Relaxed structures: Nb2Si3C5

The amount of Ta in Nb2Si3C5 was varied, by putting it in place of one Nb atom (site 2 of 2) in cells of 30 and 20 atoms. In each cell the atoms and the lattice relaxed.

Nb2Si3C5 (R3m), relaxed in PBEsol (VASP):
{"group": "R3m", "cell": {"a": 3.173, "c": 40.627}, "sites": [["C", "3a", 0, 0, 0.0049], ["C", "3a", 0, 0, 0.1275], ["C", "3a", 0, 0, 0.3996], ["C", "3a", 0, 0, 0.5974], ["C", "3a", 0, 0, 0.8707], ["Nb", "3a", 0, 0, 0.8165], ["Nb", "3a", 0, 0, 0.9518], ["Si", "3a", 0, 0, 0.0805], ["Si", "3a", 0, 0, 0.3521], ["Si", "3a", 0, 0, 0.5491]]}

Nb2Si3C5 (R3m), relaxed in r2SCAN (VASP):
{"group": "R3m", "cell": {"a": 3.191, "c": 40.896}, "sites": [["C", "3a", 0, 0, 0.129], ["C", "3a", 0, 0, 0.4028], ["C", "3a", 0, 0, 0.6004], ["C", "3a", 0, 0, 0.873], ["C", "3a", 0, 0, 0.9947], ["Nb", "3a", 0, 0, 0.0482], ["Nb", "3a", 0, 0, 0.1837], ["Si", "3a", 0, 0, 0.451], ["Si", "3a", 0, 0, 0.6476], ["Si", "3a", 0, 0, 0.9196]]}

Ta substituting for Nb (site 2 of 2) in Nb2Si3C5 (R3m), 16.7% Ta, relaxed in PBEsol (VASP):
30
Lattice="0 5.4968 -0.0001 4.7604 2.7484 -0.0001 -1.5865 -0.916 -13.5446" pbc="T T T"
C 0 1.832 -13.347
C 3.173 1.832 -13.347
C 1.586 4.58 -13.349
Si 1.587 0.919 -12.783
Si -0.003 3.663 -12.783
Si 3.176 3.663 -12.783
C 0 3.665 -10.852
C 3.173 3.665 -10.852
C 1.587 6.412 -10.852
Si 0 1.832 -10.274
Si 3.174 1.833 -10.274
Si 1.586 4.58 -10.273
C 0.003 1.831 -8.367
C 3.174 1.835 -8.367
C 1.585 4.58 -8.366
Nb 0 0.001 -7.456
Nb 1.587 2.748 -7.456
Nb 3.175 5.497 -7.462
C 0 0 -5.251
C 1.587 2.748 -5.251
C 3.174 5.497 -5.263
Si -0.002 3.663 -4.78
Si 3.174 3.667 -4.78
Si 1.589 6.412 -4.78
C -0.004 3.662 -2.812
C 3.174 3.67 -2.812
C 1.592 6.41 -2.812
Nb 0.001 0 -1.961
Nb 1.588 2.749 -1.961
Ta 3.174 5.497 -1.944

Ta substituting for Nb (site 2 of 2) in Nb2Si3C5 (R3m), 25% Ta, relaxed in PBEsol (VASP):
20
Lattice="1.5871 2.7489 0 -1.5871 2.7489 0 -1.5871 -0.9163 27.0875" pbc="T T T"
C -1.587 2.749 0.195
Si 0 1.833 0.76
C 0 1.833 2.691
Si -1.587 2.749 3.27
C -1.587 2.749 5.176
Nb 0 3.665 6.084
C 0 3.665 8.292
Si 0 1.833 8.76
C 0 1.833 10.735
Ta 0 3.665 11.591
C -1.587 0.916 13.739
Si -1.587 2.749 14.307
C -1.587 2.749 16.238
Si -1.587 0.916 16.817
C -1.587 0.916 18.724
Nb 0 1.833 19.633
C 0 1.833 21.834
Si -1.587 2.749 22.31
C -1.587 2.749 24.274
Nb 0 1.833 25.129
